Crystal record: Cs4BaBr6 (R-3c)

This crystal was modelled from Cs4PbBr6 (R-3c) by replacing Pb by Ba.

PBE: plane-wave DFT (VASP), gave the structure
r2SCAN: meta-GGA DFT (VASP), at the PBE geometry

Computing times, on virtual CPUs of a shared server
Method | k-points | One run
PBE (VASP) | 2×2×2 | 2.8 min on 4 CPUs
r2SCAN (VASP) | 2×2×2 | 4.3 min on 6 CPUs
One run is the wall time to compute the 22-atom cell from scratch, at fixed geometry with those k-points, plus any analysis of its bands, orbitals and charges, which differs between methods.

The formation energy's elemental references include the Br2 molecule.

data_Cs4BaBr6
_symmetry_space_group_name_H-M 'R-3c'
_symmetry_Int_Tables_number 167
_cell_length_a 14.311
_cell_length_b 14.311
_cell_length_c 17.77
_cell_angle_alpha 90
_cell_angle_beta 90
_cell_angle_gamma 120
loop_
_atom_site_label
_atom_site_fract_x
_atom_site_fract_y
_atom_site_fract_z
Br1 0.1945 0.0294 0.1051
Cs1 0 0 0.25
Cs2 0 0.371 0.25
Ba1 0 0 0

Ba has 6 Br at 3.20 Å.

Property | PBE | r2SCAN
Band gap (eV) | 4.28 | 4.89
Formation energy (eV/atom) | −1.996 | n/a
Volume per atom (Å³) | 47.76 | n/a
Mean electronic permittivity | 2.64 | n/a

In PBE the gap is direct; the valence edge is mainly Br p; the conduction edge is mainly Br s and Cs s.

At 0 K, PBE finds a vibration that is very soft or unstable.